Computed properties of Fe5Pb2Ge (I4/mmm)

This crystal was derived from Fe5Si3 (Im-3m) by replacing 33.3% of the Si by Ge in an ordered pattern, then replacing Si by Pb.

Structure relaxed by PBEsol in the program GPAW. Also run on that structure: r2SCAN (VASP). Relaxed separately: the machine-learned potential SevenNet-0.

Computing times, on virtual CPUs of a shared Intel Xeon server
Method | k-points | One run
PBEsol (GPAW) | 9×9×9 | 5.3 min on 8 CPUs
r2SCAN (VASP) | 9×9×9 | not given
rMS-RPBEl (VASP) | 9×9×9 | not given
SevenNet-0 | n/a | under 1 s on 1 CPU
PBEsol+DMFT (w2dynamics) | 10×10×10 | not given
One run is the wall time to compute the 8-atom cell from scratch, at fixed geometry with those k-points, plus any analysis of its bands, orbitals and charges, which differs between methods. DMFT's k-points and times are for primitive cells, which can have fewer atoms, and one run covers its bands and all the iterations of its loop.

A machine-learned potential finds that this structure, once disturbed, distorts and gains at least 152 meV per atom. The density of states is a broadened average over interpolated bands, and can be 20% or more from the value at the Fermi level itself. Bulk Fe5Pb2Ge was computed with parallel spins. At its relaxed geometry under PBEsol, one antiparallel start ends about 100 meV per magnetic atom higher, and no other order was tried.

The crystal is tetragonal (I4/mmm). Its primitive cell in extended XYZ format, in Å:
8
Lattice="-3.2269 2.9781 2.9781 3.2269 -2.9781 2.9781 3.2269 2.9781 -2.9781" pbc="T T T"
Ge 3.227 0 0
Pb 0 2.978 0
Pb 0 0 2.978
Fe 0 0 0
Fe 1.613 1.489 1.489
Fe -1.613 1.489 1.489
Fe 1.613 1.489 -1.489
Fe 1.613 -1.489 1.489

Property | Method and value
Formation energy (eV/atom) | PBEsol gives 0.469, SevenNet-0 gives 0.414
Spin moment per atom (μB) | PBEsol gives 1.24, r2SCAN gives 1.59
Volume per atom (Å³) | PBEsol gives 14.31, SevenNet-0 gives 15.42
Bulk modulus (GPa) | SevenNet-0 gives 116
Density of states at E_F (states/eV per atom) | PBEsol gives 1.11, r2SCAN gives 0.78

It has no band gap in PBEsol, and the states at the Fermi level are mainly Fe d. Dynamical mean-field theory (PBEsol+DMFT in w2dynamics; U = 6.6 eV and J = 0.82 eV on Fe d) describes the paramagnet at 600 K. Such results depend on U and J. The paramagnet is a metal whose quasiparticles are damped, so its mass enhancement is rough. It has a mass enhancement of 3.1 and unscreened d moments of up to 2.5 μB.

At 0 K, SevenNet-0 finds it unstable, with imaginary vibration at the zone centre (down to 124i cm⁻¹). In PBEsol it is unstable against its elements.